Relaxed structures: Sn2Ge3Si3

In Sn2Ge3Si3, every Ge atom was replaced by C or Pb. Each began in the structure of Sn2Ge3Si3, and the atoms and the lattice relaxed within its symmetry.

Sn2Ge3Si3 (R3m), relaxed in r2SCAN (our DFT code):
{"group": "R3m", "cell": {"a": 4.108, "c": 40.423}, "sites": [["Ge", "3a", 0, 0, 0.1849], ["Ge", "3a", 0, 0, 0.4986], ["Ge", "3a", 0, 0, 0.9416], ["Si", "3a", 0, 0, 0.0009], ["Si", "3a", 0, 0, 0.4393], ["Si", "3a", 0, 0, 0.6848], ["Sn", "3a", 0, 0, 0.2504], ["Sn", "3a", 0, 0, 0.7494]]}

Sn2Ge3Si3 (R3m), relaxed in HSE06 (our DFT code):
{"group": "R3m", "cell": {"a": 4.107, "c": 40.404}, "sites": [["Ge", "3a", 0, 0, 0.0584], ["Ge", "3a", 0, 0, 0.5014], ["Ge", "3a", 0, 0, 0.815], ["Si", "3a", 0, 0, 0.3151], ["Si", "3a", 0, 0, 0.5609], ["Si", "3a", 0, 0, 0.999], ["Sn", "3a", 0, 0, 0.2506], ["Sn", "3a", 0, 0, 0.7496]]}

Sn2Ge3Si3 (R3m), relaxed in LDA (CP2K):
{"group": "R3m", "cell": {"a": 4.047, "c": 39.782}, "sites": [["Ge", "3a", 0, 0, 0.185], ["Ge", "3a", 0, 0, 0.4988], ["Ge", "3a", 0, 0, 0.9413], ["Si", "3a", 0, 0, 0.0009], ["Si", "3a", 0, 0, 0.4392], ["Si", "3a", 0, 0, 0.6849], ["Sn", "3a", 0, 0, 0.2503], ["Sn", "3a", 0, 0, 0.7495]]}

Sn2C3Si3 (R3m), unstable to distortion according to a learned potential, relaxed in r2SCAN (our DFT code):
{"group": "R3m", "cell": {"a": 3.64, "c": 35.353}, "sites": [["C", "3a", 0, 0, 0.1857], ["C", "3a", 0, 0, 0.5082], ["C", "3a", 0, 0, 0.9343], ["Si", "3a", 0, 0, 0.4563], ["Si", "3a", 0, 0, 0.6796], ["Si", "3a", 0, 0, 0.9875], ["Sn", "3a", 0, 0, 0.2467], ["Sn", "3a", 0, 0, 0.7517]]}

Sn2C3Si3 (R3m), unstable to distortion according to a learned potential, relaxed in HSE06 (our DFT code):
{"group": "R3m", "cell": {"a": 3.617, "c": 35.295}, "sites": [["C", "3a", 0, 0, 0.1856], ["C", "3a", 0, 0, 0.5088], ["C", "3a", 0, 0, 0.934], ["Si", "3a", 0, 0, 0.4568], ["Si", "3a", 0, 0, 0.6796], ["Si", "3a", 0, 0, 0.9871], ["Sn", "3a", 0, 0, 0.2465], ["Sn", "3a", 0, 0, 0.7516]]}

Sn2Pb3Si3 (R3m), unstable to distortion according to a learned potential, relaxed in r2SCAN (our DFT code):
{"group": "R3m", "cell": {"a": 3.757, "c": 56.399}, "sites": [["Pb", "3a", 0, 0, 0.1931], ["Pb", "3a", 0, 0, 0.4784], ["Pb", "3a", 0, 0, 0.9603], ["Si", "3a", 0, 0, 0.0107], ["Si", "3a", 0, 0, 0.4286], ["Si", "3a", 0, 0, 0.6912], ["Sn", "3a", 0, 0, 0.25], ["Sn", "3a", 0, 0, 0.7378]]}

Sn2Pb3Si3 (R3m), unstable to distortion according to a learned potential, relaxed in PBEsol (our DFT code):
{"group": "R3m", "cell": {"a": 3.687, "c": 56.515}, "sites": [["Pb", "3a", 0, 0, 0.0399], ["Pb", "3a", 0, 0, 0.5207], ["Pb", "3a", 0, 0, 0.8065], ["Si", "3a", 0, 0, 0.3089], ["Si", "3a", 0, 0, 0.5703], ["Si", "3a", 0, 0, 0.9903], ["Sn", "3a", 0, 0, 0.2627], ["Sn", "3a", 0, 0, 0.7507]]}

Sn2Pb3Si3 (R3m), unstable to distortion according to a learned potential, relaxed in HSE06 (our DFT code):
{"group": "R3m", "cell": {"a": 3.873, "c": 53.875}, "sites": [["Pb", "3a", 0, 0, 0.0415], ["Pb", "3a", 0, 0, 0.5217], ["Pb", "3a", 0, 0, 0.8052], ["Si", "3a", 0, 0, 0.3102], ["Si", "3a", 0, 0, 0.5729], ["Si", "3a", 0, 0, 0.9907], ["Sn", "3a", 0, 0, 0.2616], ["Sn", "3a", 0, 0, 0.7463]]}

Sn2Pb3Si3 (R3m), unstable to distortion according to a learned potential, relaxed in LDA (CP2K):
{"group": "R3m", "cell": {"a": 3.673, "c": 55.101}, "sites": [["Pb", "3a", 0, 0, 0.1928], ["Pb", "3a", 0, 0, 0.4794], ["Pb", "3a", 0, 0, 0.9599], ["Si", "3a", 0, 0, 0.0098], ["Si", "3a", 0, 0, 0.4296], ["Si", "3a", 0, 0, 0.6911], ["Sn", "3a", 0, 0, 0.2493], ["Sn", "3a", 0, 0, 0.738]]}
